Computed properties of TlSrLaWO6 (F-43m)

TlSrLaWO6 was built from KSrLaWO6 (F-43m) by replacing K by Tl.

Method
The geometry is from PBE (VASP, 520 eV cutoff) under symmetry constraints. Single-point runs followed with the hybrid HSE06@PBE (GPAW). Values from the machine-learned potential PET-OMat-S follow a separate relaxation.

Computing times, on virtual CPUs of a shared server
Method | k-points | One run
PBE (VASP) | 5×5×5 | not given
HSE06@PBE (GPAW) | 3×3×3 | 2.2 min on 4 CPUs
PET-OMat-S | n/a | under 1 s on 1 CPU
One run is the wall time to compute the 10-atom cell from scratch, at fixed geometry with those k-points, plus any analysis of its bands, orbitals and charges, which differs between methods.

A machine-learned potential finds that this structure, once disturbed, distorts and gains at least 38 meV per atom. The HSE06@PBE k-mesh misses a band edge, which was reached by a step of 0.16 eV along the PBE bands. Spin-orbit coupling is left out of the properties listed below, though the crystal holds Tl and W. In PBE, the conduction edge lies off the points of symmetry and was only roughly located, which at times puts the electron mass 10% or more off.

Structure
The crystal is cubic (F-43m). Its primitive cell in JSON:
{"lattice_angstrom": [[0.0, 4.3175, 4.3175], [4.3175, 0.0, 4.3175], [4.3175, 4.3175, 0.0]], "species": ["O", "O", "O", "O", "O", "O", "Tl", "Sr", "La", "W"], "fractional": [[0.725, 0.275, 0.275], [0.275, 0.725, 0.725], [0.275, 0.725, 0.275], [0.725, 0.275, 0.725], [0.275, 0.275, 0.725], [0.725, 0.725, 0.275], [0.25, 0.25, 0.25], [0.75, 0.75, 0.75], [0.0, 0.0, 0.0], [0.5, 0.5, 0.5]]}

Stability
At 0 K, PBE finds it unstable, with imaginary vibration at the zone centre (down to 161i cm⁻¹).

Properties
Property | Method and value
Band gap (eV) | PBE gives 2.27, HSE06@PBE gives 3.56
Formation energy (eV/atom) | PBE gives −2.446
Volume per atom (Å³) | PBE gives 16.10, PET-OMat-S gives 16.23
Harmonic-mean electron mass (m_e) | PBE gives 0.654

In PBE the gap is indirect; the valence edge is mainly O p and Tl s; the conduction edge is mainly W d.